Relaxed structures: Li3PO4

In Li3PO4, one Li atom in 12 was replaced by Hg or Pb. All runs used one cell of 32 atoms, in which the atoms and the lattice relaxed.

Li3PO4 (P-43n), relaxed in PBEsol (VASP):
{"group": "P-43n", "cell": {"a": 5.331}, "sites": [["Li", "6d", 0, 0.5, 0.25], ["O", "8e", 0.1684, 0.1684, 0.8316], ["P", "2a", 0, 0, 0]]}

Hg substituting for Li in Li3PO4 (P-43n), 1 in 12, spin-polarized, relaxed in PBEsol (VASP):
{"group": "I-4", "cell": {"a": 7.796, "c": 10.653}, "sites": [["Hg", "2d", 0, 0.5, 0.75], ["Li", "2c", 0, 0.5, 0.25], ["Li", "4f", 0, 0.5, 0.5044], ["Li", "8g", 0.1106, 0.8704, 0.1295], ["Li", "8g", 0.1191, 0.1334, 0.3753], ["O", "8g", 0.0813, 0.2639, 0.025], ["O", "8g", 0.0856, 0.7349, 0.2935], ["O", "8g", 0.0919, 0.801, 0.7986], ["O", "8g", 0.0941, 0.2506, 0.5461], ["P", "8g", 0.233, 0.255, 0.1192]]}

Pb substituting for Li in Li3PO4 (P-43n), 1 in 12, spin-polarized, relaxed in PBEsol (VASP):
{"group": "I-4", "cell": {"a": 7.913, "c": 10.623}, "sites": [["Li", "2c", 0, 0.5, 0.25], ["Li", "4f", 0, 0.5, 0.5009], ["Li", "8g", 0.1078, 0.1423, 0.3737], ["Li", "8g", 0.1147, 0.8703, 0.1276], ["O", "8g", 0.0739, 0.2611, 0.0293], ["O", "8g", 0.0872, 0.7311, 0.2926], ["O", "8g", 0.0956, 0.7976, 0.7947], ["O", "8g", 0.1052, 0.2465, 0.5425], ["P", "8g", 0.2279, 0.2555, 0.1196], ["Pb", "2d", 0, 0.5, 0.75]]}
